Relaxed structures: PtNi2Cu3Al6

In PtNi2Cu3Al6, one Cu atom in 6 (next to 8 Al, 4 Cu and 2 Ni) was replaced by Fe or Au. All runs used one cell of 24 atoms, in which the atoms and the lattice relaxed.

PtNi2Cu3Al6 (Fmm2), relaxed in PBEsol:
{"group": "Fmm2", "cell": {"a": 5.9, "b": 5.917, "c": 17.52}, "sites": [["Al", "8b", 0.25, 0.25, 0.0858], ["Al", "8b", 0.25, 0.25, 0.2475], ["Al", "8b", 0.25, 0.25, 0.4166], ["Cu", "4a", 0, 0, 0.0026], ["Cu", "4a", 0, 0, 0.1673], ["Cu", "4a", 0, 0, 0.5009], ["Ni", "4a", 0, 0, 0.3334], ["Ni", "4a", 0, 0, 0.6635], ["Pt", "4a", 0, 0, 0.8325]]}

Fe substituting for Cu (next to 8 Al, 4 Cu and 2 Ni) in PtNi2Cu3Al6 (Fmm2), 1 in 6, spin-polarized, relaxed in PBEsol:
24
Lattice="4.1574 4.1574 0 4.1617 -4.1617 0 -2.0787 -2.0787 -8.7574" pbc="T T T"
Al 2.137 -4.155 -7.329
Al 4.155 -2.137 -7.329
Al 0.007 -2.025 -7.329
Al 2.025 -0.007 -7.329
Ni 4.16 -0.002 -5.96
Pt 2.081 -2.081 -5.789
Ni 0 0 -5.827
Pt 2.079 2.079 -5.802
Al 4.157 -2.062 -4.33
Al 2.1 -0.005 -4.33
Al 6.219 0.001 -4.33
Al 4.162 2.058 -4.33
Cu 0 0 -2.963
Cu 4.16 -0.002 -2.902
Ni 2.079 2.079 -2.887
Ni 2.081 -2.081 -2.808
Al 4.196 -2.093 -1.471
Al 2.069 0.035 -1.471
Al 6.25 -0.039 -1.471
Al 4.123 2.088 -1.471
Cu 4.16 -0.002 -0.058
Cu 2.081 -2.081 -0.012
Cu 0 0 -0.024
Fe 2.079 2.079 -0.023

Au substituting for Cu (next to 8 Al, 4 Cu and 2 Ni) in PtNi2Cu3Al6 (Fmm2), 1 in 6, relaxed in PBEsol:
24
Lattice="4.1937 4.1937 0 4.2137 -4.2137 0 -2.0969 -2.0969 -8.825" pbc="T T T"
Au 0 0 -8.805
Al 2.045 -4.201 -7.311
Al 0.013 -2.168 -7.311
Al 4.201 -2.045 -7.311
Al 2.168 -0.013 -7.311
Pt 2.107 -2.107 -5.851
Ni 0 0 -5.855
Pt 2.097 2.097 -5.894
Ni 4.204 -0.01 -5.775
Al 4.222 -2.126 -4.371
Al 2.088 0.008 -4.371
Al 6.32 -0.028 -4.371
Al 4.186 2.106 -4.371
Cu 4.204 -0.01 -2.983
Ni 2.107 -2.107 -2.941
Cu 0 0 -2.949
Ni 2.097 2.097 -2.909
Al 4.165 -2.107 -1.558
Al 2.107 -0.049 -1.558
Al 6.301 0.029 -1.558
Al 4.243 2.087 -1.558
Cu 0 0 -0.057
Cu 4.204 -0.01 -0.058
Cu 2.107 -2.107 -0.037
